Relaxed structures: Ba2FeTeO6

The Te and Fe atoms of Ba2FeTeO6 were arranged in different patterns on the sites that they share. All patterns used one cell of 20 atoms with 4 of these sites, and the atoms and the lattice relaxed.

Ba2FeTeO6 (I4/mmm), spin-polarized, relaxed in PBEsol (GPAW):
{"group": "I4/mmm", "cell": {"a": 5.768, "c": 8.156}, "sites": [["Ba", "4d", 0, 0.5, 0.25], ["Fe", "2a", 0, 0, 0], ["O", "4e", 0, 0, 0.2501], ["O", "8h", 0.2496, 0.2496, 0.5], ["Te", "2b", 0, 0, 0.5]]}

Ba2FeTeO6 (P4/mmm), P4/mmm order with 67% unlike pairs, spin-polarized, relaxed in PBEsol (GPAW):
{"group": "P4/mmm", "cell": {"a": 5.776, "c": 4.09}, "sites": [["Ba", "2e", 0, 0.5, 0.5], ["Fe", "1c", 0.5, 0.5, 0], ["O", "1b", 0, 0, 0.5], ["O", "1d", 0.5, 0.5, 0.5], ["O", "4j", 0.2474, 0.2474, 0], ["Te", "1a", 0, 0, 0]]}

Ba2FeTeO6 (P4/mmm), P4/mmm order with 33% unlike pairs, spin-polarized, relaxed in PBEsol (GPAW):
{"group": "P4/mmm", "cell": {"a": 4.072, "c": 8.221}, "sites": [["Ba", "2h", 0.5, 0.5, 0.2736], ["Fe", "1b", 0, 0, 0.5], ["O", "2e", 0, 0.5, 0.5], ["O", "2f", 0, 0.5, 0], ["O", "2g", 0, 0, 0.2466], ["Te", "1a", 0, 0, 0]]}
